Relaxed structures: MgCdZn2S4

One point defect at a time was put into strained MgCdZn2S4: Cd vacancy; S interstitial; F interstitial. The perfect cell has 32 atoms. Its lattice was held, and the atoms relaxed.

MgCdZn2S4 (P3m1), under +1.5% of biaxial strain in the (0001) plane, relaxed in PBEsol:
{"group": "P3m1", "cell": {"a": 3.97, "c": 12.742}, "sites": [["Cd", "1a", 0, 0, 0.5016], ["Mg", "1a", 0, 0, 0.9981], ["S", "1a", 0, 0, 0.1907], ["S", "1a", 0, 0, 0.6993], ["S", "1b", "1/3", "2/3", 0.4267], ["S", "1c", "2/3", "1/3", 0.9356], ["Zn", "1b", "1/3", "2/3", 0.2446], ["Zn", "1c", "2/3", "1/3", 0.7534]]}

A neutral Cd vacancy in MgCdZn2S4 (P3m1), under +1.5% of biaxial strain in the (0001) plane, 32-atom cell, spin-polarized, relaxed in PBEsol:
{"group": "P3m1", "cell": {"a": 7.941, "c": 12.742}, "sites": [["Cd", "3d", 0.343, 0.1715, 0.5024], ["Mg", "1b", "1/3", "2/3", 0.006], ["Mg", "3d", 0.3336, 0.1668, 0.0017], ["S", "1a", 0, 0, 0.5713], ["S", "1b", "1/3", "2/3", 0.3026], ["S", "1b", "1/3", "2/3", 0.8111], ["S", "1c", "2/3", "1/3", 0.0649], ["S", "3d", 0.0232, 0.5116, 0.5688], ["S", "3d", 0.1659, 0.3317, 0.0657], ["S", "3d", 0.3333, 0.1666, 0.303], ["S", "3d", 0.3341, 0.167, 0.8069], ["Zn", "1a", 0, 0, 0.7536], ["Zn", "1c", "2/3", "1/3", 0.2486], ["Zn", "3d", 0.0028, 0.5014, 0.7491], ["Zn", "3d", 0.1699, 0.3398, 0.2503]]}

A neutral S interstitial in MgCdZn2S4 (P3m1), under +1.5% of biaxial strain in the (0001) plane, 32-atom cell, relaxed in PBEsol:
33
Lattice="3.9705 -6.8771 0 3.9705 6.8771 0 0 0 12.742" pbc="T T T"
S 3.872 -4.648 0.735
S 1.863 -1.21 0.739
S 3.88 2.202 0.695
S 5.848 -1.209 0.751
Zn 4.018 -4.722 3.006
Zn 1.64 -1.071 3.013
Zn 3.756 2.096 2.972
Zn 5.744 -1.204 3.063
S 5.901 -3.471 3.742
S 3.74 -0.073 3.736
S 7.667 0.026 3.786
S 4.886 3.792 3.986
S 2.975 -3.251 4.339
Cd 7.889 -0.08 6.294
Cd 3.857 -0.036 6.251
Cd 2.088 3.406 6.257
Cd 2.228 -3.52 6.778
S 1.907 1.126 7.243
S 5.885 1.001 7.299
S 4.062 4.52 7.293
S 4.212 -2.216 7.402
Zn 1.939 1.106 9.565
Zn 5.907 1.067 9.608
Zn 3.948 4.544 9.591
Zn 4.014 -2.306 9.678
S 3.909 -0.023 10.293
S 7.905 -0.046 10.262
S 1.992 3.375 10.299
S 5.959 3.389 10.256
Mg 5.871 -3.502 12.725
Mg 3.86 -0.085 12.71
Mg 7.827 -0.063 12.69
Mg 5.857 3.377 12.7

A neutral F interstitial in MgCdZn2S4 (P3m1), under +1.5% of biaxial strain in the (0001) plane, 32-atom cell, relaxed in PBEsol:
{"group": "P3m1", "cell": {"a": 7.941, "c": 12.742}, "sites": [["Cd", "1c", "2/3", "1/3", 0.5074], ["Cd", "3d", 0.1675, 0.335, 0.4996], ["F", "1b", "1/3", "2/3", 0.9536], ["Mg", "1c", "2/3", "1/3", 0.0039], ["Mg", "3d", 0.1858, 0.3716, 0.0017], ["S", "1a", 0, 0, 0.0543], ["S", "1b", "1/3", "2/3", 0.5778], ["S", "1c", "2/3", "1/3", 0.3134], ["S", "1c", "2/3", "1/3", 0.8101], ["S", "3d", 0.1638, 0.3277, 0.8072], ["S", "3d", 0.165, 0.3299, 0.3042], ["S", "3d", 0.3309, 0.1654, 0.5761], ["S", "3d", 0.5084, 0.0168, 0.0783], ["Zn", "1a", 0, 0, 0.2335], ["Zn", "1b", "1/3", "2/3", 0.7656], ["Zn", "3d", 0.3302, 0.1651, 0.7585], ["Zn", "3d", 0.5017, 0.0033, 0.2561]]}
